Relaxed structures: PdIn

Films of PdIn with (100) faces were cut to different thicknesses. Each has the bulk's composition, and bare surfaces. The in-plane lattice was held at the bulk's, and all atoms relaxed.

The (100) surface of PdIn (C2/m), 6.6 Å film, relaxed in r2SCAN:
12
Lattice="7.5862 0 0 0 4.4246 0 0 0 18.5234" pbc="T T F"
In 7.439 0 6.17
Pd 3.389 2.212 6.731
Pd 0.736 2.212 7.596
In 2.449 0 8.032
In 5.679 2.212 8.077
Pd 7.228 0 9.049
Pd 3.319 2.212 9.475
In 4.868 0 10.446
In 0.512 2.212 10.491
Pd 2.225 0 10.927
Pd 7.158 0 11.793
In 3.109 2.212 12.354

The (100) surface of PdIn (C2/m), 6.6 Å film, relaxed in PBEsol:
12
Lattice="7.5182 0 0 0 4.4052 0 0 0 18.5234" pbc="T T F"
In 7.335 0 6.229
Pd 3.373 2.203 6.723
Pd 0.753 2.203 7.636
In 2.452 0 8.002
In 5.632 2.203 8.1
Pd 7.2 0 9.072
Pd 3.252 2.203 9.451
In 4.821 0 10.423
In 0.483 2.203 10.522
Pd 2.181 0 10.887
Pd 7.08 0 11.8
In 3.118 2.203 12.294

The (100) surface of PdIn (C2/m), 12.2 Å film, relaxed in r2SCAN:
22
Lattice="7.5862 0 0 0 4.4246 0 0 0 24.0469" pbc="T T F"
In 7.291 0 6.252
Pd 3.43 2.212 6.654
Pd 0.771 2.212 7.604
In 2.429 0 7.942
In 5.695 2.212 8.115
Pd 7.244 0 9.118
Pd 3.277 2.212 9.364
In 4.84 0 10.361
In 0.385 2.212 10.596
Pd 2.083 0 10.837
Pd 7.032 0 12.023
In 3.238 2.212 12.023
Pd 4.394 0 13.21
In 6.092 2.212 13.451
In 1.637 0 13.685
Pd 3.199 2.212 14.683
Pd 6.819 0 14.929
In 0.782 2.212 15.932
In 4.048 0 16.105
Pd 5.706 2.212 16.443
Pd 3.047 2.212 17.392
In 6.772 0 17.794

The (100) surface of PdIn (C2/m), 12.2 Å film, relaxed in PBEsol:
22
Lattice="7.5182 0 0 0 4.4052 0 0 0 24.0469" pbc="T T F"
In 7.207 0 6.314
Pd 3.398 2.203 6.684
Pd 0.771 2.203 7.641
In 2.421 0 7.953
In 5.64 2.203 8.148
Pd 7.2 0 9.143
Pd 3.221 2.203 9.379
In 4.797 0 10.369
In 0.378 2.203 10.611
Pd 2.066 0 10.838
Pd 6.968 0 12.023
In 3.209 2.203 12.023
Pd 4.352 0 13.209
In 6.041 2.203 13.436
In 1.622 0 13.678
Pd 3.197 2.203 14.668
Pd 6.737 0 14.904
In 0.778 2.203 15.899
In 3.998 0 16.094
Pd 5.648 2.203 16.406
Pd 3.02 2.203 17.363
In 6.73 0 17.733

The (100) surface of PdIn (C2/m), 17.7 Å film, relaxed in r2SCAN:
32
Lattice="7.5862 0 0 0 4.4246 0 0 0 29.5703" pbc="T T F"
In 7.339 0 6.215
Pd 3.416 2.212 6.64
Pd 0.754 2.212 7.577
In 2.432 0 7.928
In 5.692 2.212 8.09
Pd 7.247 0 9.098
Pd 3.277 2.212 9.346
In 4.841 0 10.343
In 0.364 2.212 10.583
Pd 2.076 0 10.806
Pd 7.026 0 12.016
In 3.223 2.212 12.007
Pd 4.385 0 13.169
In 6.057 2.212 13.446
In 1.642 0 13.682
Pd 3.18 2.212 14.681
Pd 6.812 0 14.889
In 0.764 2.212 15.888
In 3.935 0 16.124
Pd 5.608 2.212 16.401
In 6.77 0 17.563
Pd 2.967 2.212 17.554
Pd 0.33 2.212 18.765
In 2.042 0 18.987
In 5.152 2.212 19.227
Pd 6.715 0 20.224
Pd 2.745 2.212 20.472
In 4.3 0 21.48
In 7.561 2.212 21.642
Pd 1.652 0 21.994
Pd 6.577 0 22.93
In 2.654 2.212 23.355

The (100) surface of PdIn (C2/m), 17.7 Å film, relaxed in PBEsol:
32
Lattice="7.5182 0 0 0 4.4052 0 0 0 29.5703" pbc="T T F"
In 7.238 0 6.296
Pd 3.376 2.203 6.689
Pd 0.747 2.203 7.633
In 2.413 0 7.958
In 5.63 2.203 8.14
Pd 7.199 0 9.143
Pd 3.214 2.203 9.381
In 4.794 0 10.369
In 0.357 2.203 10.614
Pd 2.057 0 10.826
Pd 6.961 0 12.035
In 3.19 2.203 12.028
Pd 4.343 0 13.186
In 6.009 2.203 13.444
In 1.625 0 13.692
Pd 3.172 2.203 14.686
Pd 6.731 0 14.885
In 0.76 2.203 15.878
In 3.894 0 16.126
Pd 5.56 2.203 16.384
In 6.713 0 17.542
Pd 2.942 2.203 17.535
Pd 0.328 2.203 18.744
In 2.028 0 18.957
In 5.109 2.203 19.201
Pd 6.689 0 20.189
Pd 2.704 2.203 20.427
In 4.273 0 21.43
In 7.49 2.203 21.613
Pd 1.638 0 21.938
Pd 6.527 0 22.881
In 2.665 2.203 23.274
